Relaxed structures: Sn2Ge5Si

One point defect at a time was put into Sn2Ge5Si: Si vacancy; Ge-on-Sn antisite (next to 4 Ge). The perfect cell has 32 atoms. Its lattice was held, and the atoms relaxed.

Sn2Ge5Si (R3m), relaxed in PBEsol (VASP):
{"group": "R3m", "cell": {"a": 4.152, "c": 40.663}, "sites": [["Ge", "3a", 0, 0, 0.0598], ["Ge", "3a", 0, 0, 0.3138], ["Ge", "3a", 0, 0, 0.501], ["Ge", "3a", 0, 0, 0.7453], ["Ge", "3a", 0, 0, 0.9992], ["Si", "3a", 0, 0, 0.2547], ["Sn", "3a", 0, 0, 0.5658], ["Sn", "3a", 0, 0, 0.8104]]}

A neutral Si vacancy in Sn2Ge5Si (R3m), 32-atom cell, relaxed in PBEsol (VASP):
{"group": "R3m", "cell": {"a": 8.303, "c": 40.663}, "sites": [["Ge", "3a", 0, 0, 0.0015], ["Ge", "3a", 0, 0, 0.2551], ["Ge", "3a", 0, 0, 0.4982], ["Ge", "3a", 0, 0, 0.6953], ["Ge", "3a", 0, 0, 0.9408], ["Ge", "9b", 0.0036, 0.5018, 0.4964], ["Ge", "9b", 0.1668, 0.3336, 0.5883], ["Ge", "9b", 0.1678, 0.3355, 0.02], ["Ge", "9b", 0.1679, 0.3359, 0.2745], ["Ge", "9b", 0.1701, 0.3401, 0.3361], ["Si", "9b", 0.0049, 0.5024, 0.7458], ["Sn", "3a", 0, 0, 0.1879], ["Sn", "3a", 0, 0, 0.4329], ["Sn", "9b", 0.037, 0.5185, 0.4304], ["Sn", "9b", 0.1674, 0.3347, 0.5228]]}

A neutral Ge-on-Sn antisite (next to 4 Ge) in Sn2Ge5Si (R3m), 32-atom cell, relaxed in PBEsol (VASP):
{"group": "R3m", "cell": {"a": 8.303, "c": 40.663}, "sites": [["Ge", "3a", 0, 0, 0.1864], ["Ge", "3a", 0, 0, 0.4399], ["Ge", "3a", 0, 0, 0.5006], ["Ge", "3a", 0, 0, 0.6894], ["Ge", "3a", 0, 0, 0.7515], ["Ge", "3a", 0, 0, 0.9989], ["Ge", "9b", 0.0002, 0.5001, 0.1862], ["Ge", "9b", 0.0005, 0.5003, 0.7546], ["Ge", "9b", 0.0013, 0.5007, 0.5004], ["Ge", "9b", 0.0019, 0.5009, 0.4394], ["Ge", "9b", 0.1735, 0.3471, 0.3338], ["Si", "3a", 0, 0, 0.2463], ["Si", "9b", 0.0005, 0.5002, 0.2453], ["Sn", "3a", 0, 0, 0.9341], ["Sn", "9b", 0.0001, 0.5001, 0.6896], ["Sn", "9b", 0.1678, 0.3356, 0.2684]]}
